Relaxed structures: ZnCdSn4O6

Biaxial strain was applied to ZnCdSn4O6 in the (010) plane. Positive strain is tensile. Indices refer to the conventional cell of the ordered crystal (Cm). The atoms and the rest of the lattice relaxed, so that the only stress is the imposed one.

ZnCdSn4O6 (Cm), relaxed in PBE (GPAW):
{"group": "Cm", "cell": {"a": 9.898, "b": 5.492, "c": 8.595, "beta": 113.12}, "sites": [["Cd", "2a", 0.4324, 0.5, 0.1583], ["O", "4b", 0.1148, 0.2545, 0.6576], ["O", "4b", 0.2469, 0.2449, 0.9957], ["O", "4b", 0.3861, 0.2412, 0.3476], ["Sn", "2a", 0.0811, 0.5, 0.4412], ["Sn", "2a", 0.0817, 0.5, 0.8418], ["Sn", "2a", 0.2221, 0, 0.1789], ["Sn", "2a", 0.4197, 0.5, 0.5594], ["Zn", "2a", 0.2673, 0, 0.8184]]}

ZnCdSn4O6 (Cm), -0.75% biaxial strain in the (010) plane, relaxed in PBE (GPAW):
{"group": "Cm", "cell": {"a": 9.824, "b": 5.5, "c": 8.53, "beta": 113.12}, "sites": [["Cd", "2a", 0.4315, 0.5, 0.1589], ["O", "4b", 0.1162, 0.2546, 0.6568], ["O", "4b", 0.2462, 0.2446, 0.9956], ["O", "4b", 0.3849, 0.2409, 0.3486], ["Sn", "2a", 0.081, 0.5, 0.439], ["Sn", "2a", 0.0815, 0.5, 0.8407], ["Sn", "2a", 0.2205, 0, 0.1791], ["Sn", "2a", 0.4205, 0.5, 0.5619], ["Zn", "2a", 0.2706, 0, 0.8184]]}

ZnCdSn4O6 (Cm), +0.75% biaxial strain in the (010) plane, relaxed in PBE (GPAW):
{"group": "Cm", "cell": {"a": 9.972, "b": 5.486, "c": 8.659, "beta": 113.12}, "sites": [["Cd", "2a", 0.4333, 0.5, 0.1578], ["O", "4b", 0.1134, 0.2544, 0.6584], ["O", "4b", 0.2477, 0.2452, 0.996], ["O", "4b", 0.3874, 0.2414, 0.3466], ["Sn", "2a", 0.0813, 0.5, 0.4434], ["Sn", "2a", 0.0821, 0.5, 0.8429], ["Sn", "2a", 0.2237, 0, 0.1788], ["Sn", "2a", 0.4189, 0.5, 0.5569], ["Zn", "2a", 0.2637, 0, 0.8184]]}

ZnCdSn4O6 (Cm), +1.5% biaxial strain in the (010) plane, relaxed in PBE (GPAW):
{"group": "Cm", "cell": {"a": 10.046, "b": 5.482, "c": 8.724, "beta": 113.12}, "sites": [["Cd", "2a", 0.434, 0.5, 0.1573], ["O", "4b", 0.1121, 0.2543, 0.6591], ["O", "4b", 0.2486, 0.2455, 0.9962], ["O", "4b", 0.3887, 0.2417, 0.3456], ["Sn", "2a", 0.0814, 0.5, 0.4455], ["Sn", "2a", 0.0826, 0.5, 0.844], ["Sn", "2a", 0.2253, 0, 0.1786], ["Sn", "2a", 0.4182, 0.5, 0.5544], ["Zn", "2a", 0.2596, 0, 0.8184]]}

ZnCdSn4O6 (Cm), +1.5% biaxial strain in the (010) plane, other dimensions held, relaxed in PBE (GPAW):
{"group": "Cm", "cell": {"a": 10.046, "b": 5.492, "c": 8.724, "beta": 113.12}, "sites": [["Cd", "2a", 0.4339, 0.5, 0.1574], ["O", "4b", 0.1122, 0.2544, 0.6591], ["O", "4b", 0.2486, 0.2454, 0.9962], ["O", "4b", 0.3888, 0.2415, 0.3456], ["Sn", "2a", 0.0814, 0.5, 0.4456], ["Sn", "2a", 0.0827, 0.5, 0.8441], ["Sn", "2a", 0.2254, 0, 0.1786], ["Sn", "2a", 0.4183, 0.5, 0.5542], ["Zn", "2a", 0.2592, 0, 0.8184]]}
